Relaxed structures from a DFT study of interstitial Ru in AlN (P63mc)

They can include metastable forms and reference structures, such as a clean host or a free molecule. Learned potentials proposed many of the starting structures, and made any amorphous part.

A periodic cell (Al32N32Ru, charge -1, net moment 1 μB), relaxed in HSE06:
65
Lattice="7.7677 2.6908 -4.9791 -1.5535 8.0724 -4.9791 7.7677 2.6908 4.9791" pbc="T T T"
N 7.742 9.864 -8.228
N 4.697 9.869 -7.996
Al 3.133 9.004 -7.428
Al 6.288 8.979 -7.411
Ru 9.232 9.557 -6.534
N 4.709 6.238 -5.555
N 3.073 9.004 -5.561
N 7.771 6.277 -5.529
N 6.136 8.977 -5.49
N 10.913 11.701 -5.46
Al 3.17 7.204 -5.13
Al 4.67 4.463 -4.94
Al 7.762 4.48 -4.935
Al 9.304 7.128 -4.868
Al 6.213 7.179 -4.943
Al 4.591 9.868 -4.91
Al 12.44 12.581 -4.905
Al 7.63 9.932 -4.814
Al 10.938 9.91 -4.823
N 9.3 8.934 -4.682
Al 1.543 5.992 -3.517
N 1.549 4.178 -3.38
N 3.107 7.148 -3.235
N 10.859 4.475 -3.085
N 6.162 7.152 -3.058
N 12.42 7.176 -3.073
N 7.766 4.428 -3.045
N 4.643 4.465 -3.04
N 4.567 9.835 -3.019
N 14.009 9.878 -3.042
N 9.295 7.047 -2.883
N 7.637 9.906 -2.893
N 10.96 9.899 -2.895
Al 9.3 8.952 -2.737
Al 0.02 3.595 -2.471
Al 3.074 3.57 -2.491
Al 7.684 6.205 -2.482
Al 10.917 6.222 -2.488
Al 4.575 6.265 -2.46
Al 9.368 3.517 -2.417
Al 6.211 3.573 -2.439
Al 3.002 8.873 -2.414
Al 6.112 8.939 -2.443
Al 12.486 8.95 -2.448
N 1.537 0.946 -0.595
N 3.068 3.589 -0.574
N 7.642 6.233 -0.626
N 10.969 6.207 -0.627
N 6.156 8.948 -0.57
N 6.163 3.576 -0.543
N 9.238 3.684 -0.466
N 4.654 6.285 -0.541
N 13.992 6.28 -0.545
N 9.314 8.894 -0.488
Al 9.31 6.949 -0.309
Al 7.692 9.908 -0.157
Al 3.083 1.793 0.021
Al 4.62 4.492 0.014
Al 6.195 7.182 0.038
Al 7.677 4.508 0.073
Al 10.873 4.457 0.055
N 10.882 4.453 1.944
N 7.691 4.481 1.96
Al 6.176 3.555 2.54
Al 9.279 3.638 2.513

A periodic cell (Al32N32Ru, charge -2), relaxed in HSE06:
65
Lattice="7.7677 2.6908 -4.9791 -1.5535 8.0724 -4.9791 7.7677 2.6908 4.9791" pbc="T T T"
N 7.725 9.83 -8.312
N 4.702 9.852 -8.013
Al 6.277 8.913 -7.413
Al 3.14 9.012 -7.437
Ru 8.495 8.947 -6.515
N 4.78 6.199 -5.6
N 3.083 9.046 -5.58
N 7.778 6.211 -5.464
N 10.884 11.622 -5.514
N 6.082 8.959 -5.389
Al 3.28 7.233 -5.237
Al 7.784 4.434 -4.896
Al 4.706 4.452 -4.942
Al 9.315 7.138 -4.865
Al 6.253 7.164 -4.923
Al 4.591 9.893 -4.884
Al 10.885 9.86 -4.871
Al 12.44 12.527 -4.931
Al 7.65 10.002 -4.751
N 9.336 8.968 -4.66
Al 1.782 6.269 -3.417
N 3.358 7.242 -3.354
N 1.654 4.341 -3.31
N 12.427 7.137 -3.079
N 13.96 9.831 -3.108
N 7.813 4.388 -3.001
N 10.876 4.398 -3.038
N 4.699 4.458 -3.039
N 6.258 7.133 -3.035
N 4.602 9.889 -2.999
N 9.342 7.033 -2.897
N 10.98 9.903 -2.886
N 7.663 9.935 -2.848
Al 9.332 8.946 -2.736
Al 3.114 3.593 -2.47
Al 7.766 6.181 -2.456
Al 10.927 6.181 -2.468
Al 4.678 6.263 -2.495
Al 3.085 8.869 -2.456
Al 6.14 8.937 -2.478
Al 12.496 8.913 -2.483
Al 9.388 3.392 -2.367
Al 6.252 3.551 -2.428
Al 0.063 3.781 -2.419
N 1.555 0.926 -0.577
N 3.091 3.569 -0.551
N 10.984 6.216 -0.606
N 4.625 6.27 -0.587
N 7.705 6.27 -0.595
N 6.157 8.92 -0.613
N 6.201 3.601 -0.529
N 14.009 6.237 -0.532
N 9.4 8.941 -0.494
N 9.269 3.712 -0.43
Al 9.355 7.038 -0.197
Al 7.723 9.859 -0.192
Al 3.086 1.771 0.05
Al 4.631 4.482 0.014
Al 6.189 7.166 0.006
Al 10.891 4.47 0.058
Al 7.716 4.551 0.107
N 10.903 4.477 1.941
N 7.733 4.569 1.99
Al 9.293 3.681 2.541
Al 6.227 3.601 2.553

A periodic cell (Al32N32Ru, charge +4, net moment 2 μB), relaxed in HSE06:
65
Lattice="7.7677 2.6908 -4.9791 -1.5535 8.0724 -4.9791 7.7677 2.6908 4.9791" pbc="T T T"
Ru 6.434 10.637 -9.126
N 4.731 9.891 -8.096
N 7.676 9.92 -7.912
Al 3.097 8.95 -7.45
Al 6.143 8.843 -7.273
N 4.696 6.264 -5.553
N 7.753 6.418 -5.606
N 3.107 8.964 -5.564
N 10.747 11.603 -5.606
N 9.292 8.986 -5.536
N 6.187 8.995 -5.432
Al 7.751 4.72 -5.115
Al 12.216 12.454 -5.113
Al 3.136 7.158 -4.98
Al 9.341 7.191 -4.989
Al 10.871 9.842 -4.989
Al 4.656 4.488 -4.939
Al 6.187 7.184 -4.924
Al 4.611 9.896 -4.923
Al 7.769 9.866 -4.902
N 7.782 4.412 -3.116
N 1.554 4.511 -3.088
N 4.655 4.489 -3.06
N 10.862 4.483 -3.068
N 9.337 7.115 -3.105
N 3.084 7.163 -3.088
N 10.936 9.884 -3.105
N 13.978 9.879 -3.068
N 6.211 7.149 -3.041
N 12.44 7.169 -3.044
N 4.615 9.87 -3.024
N 7.793 9.852 -2.88
Al 6.126 8.93 -2.563
Al 9.488 8.874 -2.591
Al 0.003 3.648 -2.518
Al 3.105 3.613 -2.467
Al 1.576 6.266 -2.467
Al 4.638 6.269 -2.467
Al 7.78 6.298 -2.471
Al 10.905 6.269 -2.47
Al 3.057 8.937 -2.518
Al 12.452 8.949 -2.47
Al 6.143 3.63 -2.4
Al 9.395 3.713 -2.294
Al 7.909 9.785 -0.879
N 9.438 8.902 -0.688
N 1.504 0.889 -0.558
N 3.1 3.583 -0.579
N 4.662 6.288 -0.579
N 7.772 6.282 -0.585
N 10.906 6.256 -0.573
N 6.197 9.017 -0.558
N 6.198 3.597 -0.545
N 9.286 3.599 -0.453
N 14.07 6.228 -0.506
Al 3.12 1.806 0.028
Al 4.64 4.497 0.033
Al 6.21 7.159 0.028
Al 9.351 7.16 -0.001
Al 7.718 4.513 0.056
Al 10.854 4.505 0.055
N 10.897 4.501 1.938
N 7.742 4.523 1.955
Al 9.312 3.684 2.416
Al 6.212 3.59 2.507

A periodic cell (Al32N32Ru, charge -4), relaxed in HSE06:
65
Lattice="7.7677 2.6908 -4.9791 -1.5535 8.0724 -4.9791 7.7677 2.6908 4.9791" pbc="T T T"
Ru 6.249 10.71 -8.467
Al 3.041 8.949 -7.324
Al 6.227 8.803 -7.223
N 4.613 9.801 -7.193
N 7.86 9.803 -7.188
N 7.789 6.163 -5.593
N 4.603 6.258 -5.555
N 10.974 11.701 -5.609
N 2.931 8.882 -5.446
N 9.527 8.853 -5.445
Al 7.761 4.217 -5.285
N 6.229 8.805 -5.303
Al 12.646 12.692 -5.306
Al 4.574 9.832 -5.213
Al 7.866 9.815 -5.212
Al 6.23 7.002 -4.975
Al 3.038 7.14 -4.934
Al 9.307 7.089 -4.938
Al 10.945 9.928 -4.94
N 7.84 9.835 -3.278
N 4.611 9.859 -3.279
N 4.621 4.509 -3.056
N 6.222 7.026 -3.145
N 12.282 7.256 -3.146
N 10.876 9.905 -3.05
N 1.57 4.484 -3.045
N 10.903 4.533 -3.033
N 3.112 7.159 -3.046
N 9.287 7.162 -3.049
Al 6.218 8.932 -2.954
N 13.961 9.801 -3.013
Al 3.154 8.996 -2.552
Al 3.107 3.567 -2.467
Al 4.679 6.293 -2.462
Al 10.853 6.309 -2.466
Al 9.299 8.986 -2.537
Al 12.392 8.965 -2.464
Al 6.116 3.644 -2.307
Al 9.453 3.649 -2.27
Al 1.642 6.225 -2.344
Al 7.746 6.353 -2.345
N 7.791 4.563 -2.243
N 1.626 0.962 -1.087
N 6.201 8.889 -1.111
N 13.841 6.368 -1.041
N 3.079 3.536 -0.582
N 4.698 6.344 -0.576
N 10.862 6.336 -0.578
N 9.268 9.002 -0.613
N 7.752 6.479 -0.469
N 6.088 3.668 -0.386
N 9.467 3.661 -0.352
Al 7.571 9.982 -0.348
Al 7.76 4.58 -0.239
Al 2.947 1.712 0.005
Al 4.551 4.556 0.001
Al 11.023 4.554 -0.002
Al 12.48 7.144 -0.033
Al 9.315 7.254 0.044
Al 6.211 7.387 0.017
N 7.761 4.527 1.698
N 11.011 4.549 1.832
Al 6.16 3.624 2.091
Al 9.359 3.607 2.052
Al 7.774 6.213 2.439

A periodic cell (Al32N32Ru, charge -3, net moment 1 μB), relaxed in HSE06:
65
Lattice="7.7677 2.6908 -4.9791 -1.5535 8.0724 -4.9791 7.7677 2.6908 4.9791" pbc="T T T"
Al 6.373 8.866 -8.458
N 4.699 9.931 -8.413
Al 3.348 9.034 -7.335
Ru 5.726 9.669 -6.55
N 7.719 6.342 -5.593
N 9.303 9.01 -5.552
N 10.822 11.661 -5.6
N 4.666 6.305 -5.525
N 2.895 8.95 -5.362
Al 12.397 12.615 -5.252
Al 4.668 4.508 -4.955
Al 7.73 4.525 -5.007
Al 9.279 7.223 -4.995
Al 7.718 9.917 -4.979
Al 10.854 9.922 -4.962
Al 3.08 7.172 -4.933
Al 6.182 7.188 -4.883
Al 4.412 9.924 -4.761
N 6.141 8.975 -4.669
N 0.217 7.191 -3.491
N 1.578 4.479 -3.067
N 4.676 4.465 -3.054
N 7.756 4.526 -3.143
N 9.32 7.202 -3.115
N 10.918 9.94 -3.082
N 10.725 4.491 -2.991
N 3.1 7.153 -3.049
N 12.342 7.268 -3.016
N 6.211 7.071 -2.919
N 7.864 9.936 -2.928
N 4.499 9.955 -2.859
Al 6.203 8.988 -2.752
Al 6.277 3.547 -2.463
Al 4.617 6.237 -2.482
Al 7.824 6.247 -2.515
Al 1.495 6.294 -2.504
Al 2.958 8.961 -2.481
Al 9.41 8.989 -2.541
Al 12.481 9.12 -2.471
Al 9.098 3.358 -2.404
Al 3.143 3.584 -2.441
Al 10.838 6.28 -2.447
N 1.487 0.995 -0.668
N 7.864 6.24 -0.653
N 13.96 6.383 -0.655
N 9.427 8.897 -0.687
N 4.56 6.284 -0.627
N 10.906 6.299 -0.554
N 6.259 8.931 -0.605
N 3.06 3.609 -0.544
N 6.126 3.73 -0.406
N 9.369 3.683 -0.44
Al 7.896 9.926 -0.353
Al 6.224 7.03 -0.289
Al 7.766 4.49 0.041
Al 9.348 7.168 0.003
Al 2.958 1.813 0.109
Al 10.924 4.525 0.077
Al 4.569 4.562 0.081
N 6.267 6.992 1.59
N 7.787 4.511 1.923
N 10.993 4.515 1.966
Al 6.165 3.708 2.466
Al 9.386 3.672 2.451
Al 7.759 6.311 2.457

A periodic cell (Al32N32Ru), relaxed in HSE06:
65
Lattice="7.7677 2.6908 -4.9791 -1.5535 8.0724 -4.9791 7.7677 2.6908 4.9791" pbc="T T T"
N 4.694 9.932 -8.043
N 7.732 9.879 -8.013
Al 6.189 8.988 -7.417
Al 3.097 7.313 -5.793
N 3.087 9.12 -5.694
N 4.688 6.252 -5.631
N 7.743 6.277 -5.542
N 6.161 8.956 -5.524
N 9.217 8.945 -5.385
N 10.877 11.762 -5.375
Al 10.866 9.888 -5.282
Al 7.749 4.494 -4.957
Al 4.625 9.875 -4.961
Al 0.009 7.177 -4.938
Al 6.173 7.161 -4.939
Al 9.281 7.152 -4.937
Al 7.681 9.869 -4.91
Al 12.463 12.595 -4.933
Ru 3.101 5.857 -4.033
N 10.865 4.443 -3.109
N 7.758 4.502 -3.062
N 9.304 7.144 -3.062
N 12.418 7.133 -3.065
N 4.631 9.875 -3.053
N 1.542 4.543 -3.041
N 4.643 4.521 -3.044
N 6.22 7.194 -3.032
N 7.705 9.896 -3.035
N 14.003 9.897 -3.036
N 10.859 9.904 -2.85
Al 9.246 8.941 -2.578
Al 12.472 8.932 -2.582
Al 10.856 11.798 -2.644
Al 0.005 3.616 -2.459
Al 6.209 3.631 -2.464
Al 9.304 3.594 -2.473
Al 10.856 6.226 -2.545
Al 7.758 6.275 -2.462
Al 3.081 3.614 -2.44
Al 6.179 8.981 -2.444
Al 3.087 9.059 -2.357
Al 1.456 6.344 -2.299
Al 4.729 6.336 -2.3
N 3.094 7.267 -2.269
N 10.851 6.116 -0.712
N 1.533 0.899 -0.56
N 3.081 3.609 -0.554
N 6.213 3.593 -0.567
N 9.28 3.557 -0.572
N 7.769 6.268 -0.571
N 13.987 6.283 -0.585
N 6.213 8.973 -0.551
N 9.266 8.96 -0.646
N 4.74 6.249 -0.408
Al 9.364 7.104 -0.084
Al 12.365 7.083 -0.09
Al 3.091 1.794 -0.008
Al 4.662 4.454 0.036
Al 7.751 4.487 0.024
Al 10.81 4.456 0.03
Al 6.264 7.198 0.068
N 7.75 4.514 1.922
N 10.792 4.541 1.909
Al 6.217 3.592 2.506
Al 9.286 3.607 2.531

A periodic cell (Al32N32Ru, charge +4, net moment 2 μB), relaxed in DD-RSH-CAM:
65
Lattice="7.7677 2.6908 -4.9791 -1.5535 8.0724 -4.9791 7.7677 2.6908 4.9791" pbc="T T T"
Ru 6.437 10.635 -9.124
N 4.735 9.893 -8.098
N 7.668 9.925 -7.916
Al 3.094 8.949 -7.449
Al 6.14 8.841 -7.272
N 4.695 6.265 -5.552
N 7.754 6.411 -5.604
N 3.107 8.965 -5.564
N 10.753 11.606 -5.604
N 9.292 8.986 -5.536
N 6.189 8.992 -5.434
Al 7.75 4.715 -5.115
Al 12.22 12.458 -5.114
Al 3.134 7.158 -4.98
Al 9.34 7.191 -4.989
Al 10.871 9.844 -4.989
Al 4.654 4.489 -4.936
Al 6.187 7.183 -4.924
Al 4.613 9.894 -4.925
Al 7.768 9.866 -4.905
N 7.783 4.407 -3.118
N 1.551 4.511 -3.087
N 4.654 4.489 -3.058
N 10.863 4.484 -3.065
N 9.337 7.116 -3.106
N 3.083 7.165 -3.087
N 10.935 9.883 -3.106
N 13.977 9.877 -3.065
N 6.21 7.151 -3.042
N 12.44 7.169 -3.045
N 4.616 9.869 -3.026
N 7.793 9.852 -2.878
Al 6.126 8.931 -2.562
Al 9.488 8.873 -2.59
Al 0.003 3.646 -2.516
Al 3.104 3.613 -2.466
Al 1.577 6.265 -2.467
Al 4.637 6.269 -2.467
Al 7.779 6.3 -2.47
Al 10.906 6.27 -2.469
Al 3.058 8.938 -2.516
Al 12.452 8.948 -2.469
Al 6.142 3.63 -2.402
Al 9.396 3.717 -2.293
Al 7.908 9.786 -0.887
N 9.435 8.904 -0.691
N 1.503 0.884 -0.555
N 3.098 3.582 -0.578
N 4.661 6.289 -0.578
N 7.772 6.282 -0.585
N 10.904 6.256 -0.572
N 6.201 9.02 -0.555
N 6.199 3.597 -0.547
N 9.289 3.599 -0.455
N 14.071 6.228 -0.507
Al 3.121 1.806 0.03
Al 4.641 4.496 0.032
Al 6.211 7.158 0.03
Al 9.35 7.162 -0.001
Al 7.72 4.512 0.054
Al 10.855 4.505 0.055
N 10.895 4.501 1.938
N 7.743 4.522 1.953
Al 9.311 3.684 2.417
Al 6.212 3.589 2.504

A periodic cell (Al32N32Ru, charge +3, net moment 1 μB), relaxed in DD-RSH-CAM:
65
Lattice="7.7677 2.6908 -4.9791 -1.5535 8.0724 -4.9791 7.7677 2.6908 4.9791" pbc="T T T"
N 4.641 9.83 -8.034
N 7.752 9.86 -8.032
Al 3.102 8.947 -7.408
Al 6.186 8.911 -7.422
Ru 9.296 10.554 -6.67
N 7.755 6.282 -5.553
N 10.827 11.564 -5.569
N 4.662 6.232 -5.522
N 6.195 8.932 -5.535
N 3.096 8.97 -5.511
N 9.308 9.029 -5.38
Al 7.698 4.491 -5.003
Al 3.168 7.192 -5.025
Al 4.67 9.865 -4.993
Al 4.638 4.446 -4.943
Al 6.196 7.144 -4.942
Al 9.299 7.159 -4.94
Al 12.407 12.525 -4.942
Al 7.661 9.784 -4.802
Al 10.955 9.779 -4.797
Al 1.534 6.095 -3.304
N 1.538 4.326 -3.152
N 7.627 4.513 -3.117
N 12.416 7.123 -3.052
N 13.976 9.828 -3.051
N 4.749 9.896 -3.099
N 10.848 4.357 -3.001
N 4.593 4.459 -3.048
N 9.3 7.139 -3.015
N 3.073 7.173 -3.048
N 6.153 7.169 -3.046
N 7.766 9.828 -2.936
N 10.879 9.823 -2.932
Al 9.094 3.665 -2.59
Al 3.281 9.046 -2.588
Al 6.134 3.561 -2.48
Al 10.875 6.233 -2.466
Al 7.695 6.275 -2.489
Al 3.083 3.543 -2.434
Al 4.639 6.228 -2.426
Al 6.207 8.928 -2.425
Al 9.321 8.919 -2.406
Al 12.452 8.907 -2.432
N 9.336 3.504 -0.587
N 6.197 3.557 -0.592
N 7.727 6.198 -0.609
N 10.887 6.205 -0.591
N 13.944 6.228 -0.577
N 1.512 0.9 -0.541
N 3.074 3.559 -0.529
N 4.652 6.232 -0.537
N 6.172 8.922 -0.539
N 9.302 8.907 -0.367
Al 9.3 6.975 -0.079
Al 3.077 1.761 0.021
Al 4.65 4.438 0.033
Al 7.721 4.435 0.022
Al 6.207 7.12 0.038
Al 7.668 9.89 -0.046
Al 10.87 4.489 0.102
N 7.768 4.451 1.913
N 10.87 4.438 1.959
Al 6.22 3.585 2.512
Al 9.304 3.576 2.541
Al 7.751 6.24 2.511

A periodic cell (Al32N32Ru, charge +2), relaxed in DD-RSH-CAM:
65
Lattice="7.7677 2.6908 -4.9791 -1.5535 8.0724 -4.9791 7.7677 2.6908 4.9791" pbc="T T T"
N 4.697 9.842 -8.059
N 7.807 9.823 -8.023
Al 3.146 8.99 -7.467
Al 6.24 8.95 -7.443
N 3.107 8.951 -5.577
N 10.897 11.656 -5.586
N 4.688 6.269 -5.537
N 7.79 6.25 -5.524
N 6.222 8.961 -5.531
N 9.354 8.959 -5.524
Al 7.783 4.428 -5.023
Al 4.689 4.467 -4.964
Al 3.142 7.174 -4.963
Al 6.242 7.167 -4.974
Al 9.341 7.161 -4.974
Al 7.786 9.841 -4.974
Al 4.638 9.876 -5.026
Al 10.929 9.876 -5.023
Al 12.431 12.552 -4.975
Al 0.028 7.218 -4.907
N 7.789 4.319 -3.131
N 4.687 4.47 -3.069
N 10.848 4.48 -3.068
N 3.128 7.165 -3.068
N 12.415 7.196 -3.067
N 4.544 9.93 -3.139
N 11.026 9.925 -3.131
N 1.589 4.461 -3.038
N 6.261 7.178 -3.035
N 9.312 7.177 -3.031
N 7.786 9.819 -3.035
N 14.036 9.849 -3.044
Al 7.793 6.006 -2.606
Al 6.005 9.086 -2.605
Al 9.567 9.078 -2.608
Al 6.213 3.539 -2.488
Al 9.355 3.527 -2.457
Al 0.041 3.564 -2.456
Al 3.143 3.563 -2.461
Al 1.592 6.25 -2.457
Al 4.678 6.253 -2.47
Al 10.897 6.262 -2.454
Al 3.064 8.966 -2.494
Al 12.495 8.965 -2.457
Ru 7.787 8.058 -1.747
N 1.581 0.878 -0.589
N 3.122 3.575 -0.561
N 6.226 3.592 -0.598
N 9.34 3.563 -0.559
N 4.688 6.259 -0.589
N 7.798 6.254 -0.601
N 10.909 6.255 -0.568
N 13.993 6.256 -0.607
N 9.355 8.95 -0.601
N 6.229 8.957 -0.598
Al 3.117 1.786 0.011
Al 7.783 4.45 0.016
Al 4.669 4.475 0.012
Al 10.902 4.464 0.015
Al 6.188 7.125 0.072
Al 9.406 7.123 0.077
N 7.785 4.467 1.911
N 10.897 4.463 1.91
Al 6.193 3.621 2.486
Al 9.348 3.58 2.509

A periodic cell (Al32N32Ru, charge +1, net moment 1 μB), relaxed in DD-RSH-CAM:
65
Lattice="7.7677 2.6908 -4.9791 -1.5535 8.0724 -4.9791 7.7677 2.6908 4.9791" pbc="T T T"
N 7.691 9.872 -8.069
N 4.637 9.843 -8.03
Al 6.192 8.937 -7.429
Al 3.102 8.957 -7.416
Ru 9.295 10.421 -6.607
N 7.746 6.25 -5.552
N 4.674 6.23 -5.526
N 6.182 8.927 -5.534
N 3.094 8.966 -5.532
N 10.861 11.592 -5.545
Al 7.709 4.468 -4.983
Al 3.147 7.175 -5.04
Al 4.653 9.855 -4.977
Al 4.646 4.445 -4.941
Al 6.206 7.142 -4.939
Al 9.301 7.068 -4.902
N 9.304 8.89 -4.907
Al 12.401 12.52 -4.941
Al 7.66 9.805 -4.824
Al 10.95 9.798 -4.825
Al 1.533 6.137 -3.298
N 1.537 4.337 -3.136
N 7.668 4.489 -3.094
N 10.858 4.494 -3.102
N 3.14 7.177 -3.087
N 12.42 7.153 -3.055
N 4.692 9.881 -3.084
N 4.62 4.456 -3.049
N 9.294 7.056 -2.966
N 6.18 7.164 -3.044
N 13.983 9.843 -3.045
Al 9.309 8.921 -2.93
N 7.692 9.867 -2.936
N 10.931 9.859 -2.938
Al 9.199 3.665 -2.578
Al 3.179 9.035 -2.575
Al 3.084 3.55 -2.466
Al 6.163 3.559 -2.471
Al 7.702 6.249 -2.455
Al 10.885 6.248 -2.455
Al 4.641 6.242 -2.446
Al 6.176 8.933 -2.424
Al 12.459 8.928 -2.428
N 1.519 0.904 -0.555
N 9.293 3.535 -0.566
N 3.089 3.564 -0.577
N 6.191 3.556 -0.579
N 7.719 6.204 -0.58
N 10.896 6.208 -0.576
N 13.95 6.229 -0.574
N 4.66 6.233 -0.55
N 6.167 8.922 -0.544
N 9.301 8.912 -0.253
Al 9.303 7.026 -0.091
Al 7.691 9.876 -0.06
Al 3.087 1.784 -0.003
Al 4.641 4.447 0.026
Al 7.727 4.434 0.032
Al 6.203 7.129 0.044
Al 10.864 4.456 0.062
N 10.863 4.436 1.941
N 7.746 4.461 1.925
Al 6.206 3.578 2.512
Al 9.291 3.587 2.537
Al 7.756 6.249 2.511

A periodic cell (Al32N32Ru, net moment 2 μB), relaxed in DD-RSH-CAM:
65
Lattice="7.7677 2.6908 -4.9791 -1.5535 8.0724 -4.9791 7.7677 2.6908 4.9791" pbc="T T T"
N 4.694 9.903 -8.045
N 7.74 9.881 -8.018
Al 6.199 8.975 -7.43
Al 3.086 7.284 -5.823
N 4.746 6.255 -5.679
N 3.085 9.1 -5.67
N 7.746 6.267 -5.523
N 6.176 8.966 -5.537
N 9.218 8.944 -5.405
N 10.857 11.772 -5.416
Al 10.853 9.89 -5.334
Al -0.009 7.183 -4.951
Al 4.63 9.86 -4.958
Al 7.77 4.486 -4.948
Al 9.288 7.149 -4.937
Al 6.187 7.173 -4.95
Al 7.692 9.89 -4.928
Al 12.452 12.582 -4.935
Ru 3.101 5.9 -4.054
N 7.772 4.486 -3.056
N 10.867 4.491 -3.066
N 9.299 7.144 -3.063
N 12.421 7.134 -3.064
N 4.631 9.863 -3.056
N 7.691 9.903 -3.059
N 14.003 9.891 -3.06
N 1.485 4.487 -3.014
N 4.706 4.465 -3.013
N 6.213 7.187 -3.039
N 10.851 9.899 -2.831
Al 9.223 8.945 -2.593
Al 12.478 8.936 -2.593
Al 10.854 11.79 -2.613
Al 3.083 3.621 -2.451
Al 9.319 3.596 -2.467
Al 7.753 6.266 -2.474
Al 10.857 6.279 -2.478
Al 6.178 8.975 -2.453
Al -0.029 3.583 -2.434
Al 6.245 3.592 -2.438
Al 3.086 9.051 -2.379
Al 1.452 6.304 -2.319
Al 4.728 6.298 -2.32
N 3.088 7.248 -2.323
N 9.198 8.955 -0.698
N 1.549 0.905 -0.558
N 3.086 3.61 -0.559
N 9.303 3.595 -0.57
N 7.734 6.252 -0.582
N 10.855 6.283 -0.595
N 14.019 6.266 -0.589
N 6.196 8.97 -0.56
N 6.222 3.577 -0.548
N 4.718 6.244 -0.428
Al 3.098 1.806 0.013
Al 4.662 4.448 0.038
Al 7.75 4.481 0.033
Al 10.822 4.524 0.039
Al 9.242 7.147 -0.025
Al 12.487 7.131 -0.028
Al 6.237 7.193 0.052
N 7.745 4.495 1.926
N 10.805 4.539 1.912
Al 6.215 3.578 2.5
Al 9.293 3.607 2.527

A periodic cell (Al32N32Ru, charge -1, net moment 1 μB), relaxed in DD-RSH-CAM:
65
Lattice="7.7677 2.6908 -4.9791 -1.5535 8.0724 -4.9791 7.7677 2.6908 4.9791" pbc="T T T"
N 7.736 9.864 -8.222
N 4.691 9.87 -7.999
Al 3.131 9.002 -7.426
Al 6.28 8.977 -7.418
Ru 9.224 9.555 -6.524
N 4.709 6.24 -5.557
N 3.076 9.003 -5.561
N 7.771 6.275 -5.531
N 6.141 8.978 -5.494
N 10.91 11.698 -5.464
Al 3.171 7.205 -5.121
Al 4.668 4.463 -4.944
Al 7.76 4.48 -4.936
Al 9.304 7.127 -4.869
Al 6.214 7.179 -4.944
Al 4.596 9.869 -4.914
Al 12.436 12.579 -4.909
Al 7.638 9.929 -4.816
Al 10.931 9.909 -4.826
N 9.303 8.93 -4.682
Al 1.546 6.002 -3.506
N 1.55 4.189 -3.369
N 3.114 7.152 -3.232
N 10.86 4.47 -3.081
N 6.167 7.154 -3.058
N 12.417 7.174 -3.071
N 7.761 4.432 -3.047
N 4.641 4.465 -3.043
N 4.574 9.839 -3.023
N 14.006 9.875 -3.046
N 9.297 7.047 -2.887
N 7.64 9.906 -2.898
N 10.96 9.9 -2.9
Al 9.302 8.95 -2.749
Al 0.018 3.594 -2.475
Al 3.074 3.568 -2.492
Al 7.688 6.208 -2.478
Al 10.913 6.219 -2.484
Al 4.58 6.265 -2.465
Al 9.363 3.518 -2.419
Al 6.209 3.573 -2.442
Al 3.011 8.876 -2.418
Al 6.118 8.942 -2.443
Al 12.482 8.951 -2.449
N 1.536 0.942 -0.592
N 3.07 3.585 -0.573
N 7.648 6.234 -0.624
N 10.963 6.208 -0.626
N 6.156 8.948 -0.571
N 6.164 3.578 -0.546
N 9.239 3.681 -0.469
N 4.65 6.285 -0.544
N 13.99 6.279 -0.548
N 9.314 8.897 -0.471
Al 9.31 6.956 -0.292
Al 7.69 9.905 -0.146
Al 3.084 1.79 0.022
Al 4.62 4.492 0.015
Al 6.194 7.18 0.034
Al 7.68 4.506 0.07
Al 10.872 4.457 0.054
N 10.88 4.452 1.943
N 7.694 4.481 1.958
Al 6.178 3.558 2.537
Al 9.279 3.633 2.516

A periodic cell (Al32N32Ru, charge -2), relaxed in DD-RSH-CAM:
65
Lattice="7.7677 2.6908 -4.9791 -1.5535 8.0724 -4.9791 7.7677 2.6908 4.9791" pbc="T T T"
N 7.721 9.835 -8.308
N 4.7 9.851 -8.013
Al 6.279 8.915 -7.414
Al 3.141 9.007 -7.436
Ru 8.487 8.966 -6.515
N 4.776 6.203 -5.6
N 3.086 9.041 -5.579
N 7.779 6.217 -5.467
N 10.884 11.622 -5.514
N 6.084 8.957 -5.391
Al 3.275 7.229 -5.222
Al 7.783 4.438 -4.899
Al 4.705 4.453 -4.946
Al 9.315 7.138 -4.866
Al 6.25 7.164 -4.921
Al 4.594 9.889 -4.886
Al 10.881 9.858 -4.876
Al 12.44 12.527 -4.932
Al 7.655 9.999 -4.755
N 9.336 8.96 -4.666
Al 1.776 6.267 -3.401
N 1.654 4.34 -3.304
N 3.353 7.237 -3.345
N 12.427 7.14 -3.077
N 13.963 9.833 -3.105
N 7.809 4.393 -3.004
N 10.88 4.403 -3.042
N 4.699 4.458 -3.043
N 6.258 7.135 -3.034
N 4.604 9.886 -3.001
N 9.341 7.032 -2.901
N 7.665 9.933 -2.856
N 10.979 9.901 -2.893
Al 9.333 8.944 -2.75
Al 3.117 3.589 -2.475
Al 7.767 6.184 -2.452
Al 10.925 6.185 -2.466
Al 4.681 6.263 -2.495
Al 3.085 8.87 -2.458
Al 6.144 8.94 -2.475
Al 12.495 8.917 -2.482
Al 9.389 3.399 -2.373
Al 6.251 3.552 -2.431
Al 0.064 3.775 -2.422
N 1.555 0.926 -0.578
N 3.091 3.569 -0.554
N 10.981 6.217 -0.606
N 4.627 6.269 -0.585
N 7.707 6.269 -0.593
N 6.159 8.923 -0.612
N 6.201 3.599 -0.531
N 14.008 6.239 -0.534
N 9.397 8.941 -0.479
N 9.27 3.71 -0.432
Al 9.355 7.04 -0.186
Al 7.723 9.86 -0.181
Al 3.088 1.77 0.045
Al 4.633 4.481 0.014
Al 6.191 7.167 0.007
Al 7.719 4.548 0.105
Al 10.89 4.47 0.058
N 10.903 4.473 1.941
N 7.735 4.562 1.987
Al 9.294 3.674 2.541
Al 6.226 3.598 2.551
